Relaxed structures: Mg3In3Si2

Biaxial strain was applied to Mg3In3Si2 in the (001) plane. Positive strain is tensile. Indices refer to the conventional cell of the ordered crystal (Pm). The atoms and the rest of the lattice relaxed, so that the only stress is the imposed one.

Mg3In3Si2 (Pm), -1.2% biaxial strain in the (001) plane, relaxed in PBE (VASP):
{"group": "Pm", "cell": {"a": 6.675, "b": 4.201, "c": 6.802, "beta": 107.54}, "sites": [["In", "1a", 0.0971, 0, 0.3309], ["In", "1b", 0.7287, 0.5, 0.0423], ["In", "1b", 0.8983, 0.5, 0.6509], ["Mg", "1a", 0.2757, 0, 0.9538], ["Mg", "1a", 0.578, 0, 0.6847], ["Mg", "1b", 0.4218, 0.5, 0.3264], ["Si", "1a", 0.6854, 0, 0.317], ["Si", "1b", 0.3149, 0.5, 0.6938]]}

Mg3In3Si2 (Pm), -2.4% biaxial strain in the (001) plane, relaxed in PBE (VASP):
{"group": "Pm", "cell": {"a": 6.595, "b": 4.15, "c": 6.834, "beta": 106.21}, "sites": [["In", "1a", 0.1004, 0, 0.3359], ["In", "1b", 0.7343, 0.5, 0.0401], ["In", "1b", 0.8952, 0.5, 0.6447], ["Mg", "1a", 0.2688, 0, 0.9551], ["Mg", "1a", 0.5768, 0, 0.6845], ["Mg", "1b", 0.4233, 0.5, 0.3277], ["Si", "1a", 0.6873, 0, 0.3159], ["Si", "1b", 0.3139, 0.5, 0.6961]]}

Mg3In3Si2 (Pm), -3.6% biaxial strain in the (001) plane, relaxed in PBE (VASP) (doubtful):
{"group": "Pm", "cell": {"a": 6.515, "b": 4.099, "c": 6.875, "beta": 105.56}, "sites": [["In", "1a", 0.1026, 0, 0.3387], ["In", "1b", 0.7379, 0.5, 0.0389], ["In", "1b", 0.8934, 0.5, 0.6416], ["Mg", "1a", 0.2634, 0, 0.9556], ["Mg", "1a", 0.5769, 0, 0.6846], ["Mg", "1b", 0.4239, 0.5, 0.3284], ["Si", "1a", 0.6883, 0, 0.3157], ["Si", "1b", 0.3134, 0.5, 0.6965]]}

Mg3In3Si2 (Pm), -3.6% biaxial strain in the (001) plane, other dimensions held, relaxed in PBE (VASP):
{"group": "Pm", "cell": {"a": 6.513, "b": 4.099, "c": 6.735, "beta": 107.76}, "sites": [["In", "1a", 0.1025, 0, 0.3396], ["In", "1b", 0.7412, 0.5, 0.0431], ["In", "1b", 0.8953, 0.5, 0.6467], ["Mg", "1a", 0.2604, 0, 0.9518], ["Mg", "1a", 0.5813, 0, 0.6888], ["Mg", "1b", 0.4189, 0.5, 0.321], ["Si", "1a", 0.6848, 0, 0.3141], ["Si", "1b", 0.3156, 0.5, 0.695]]}
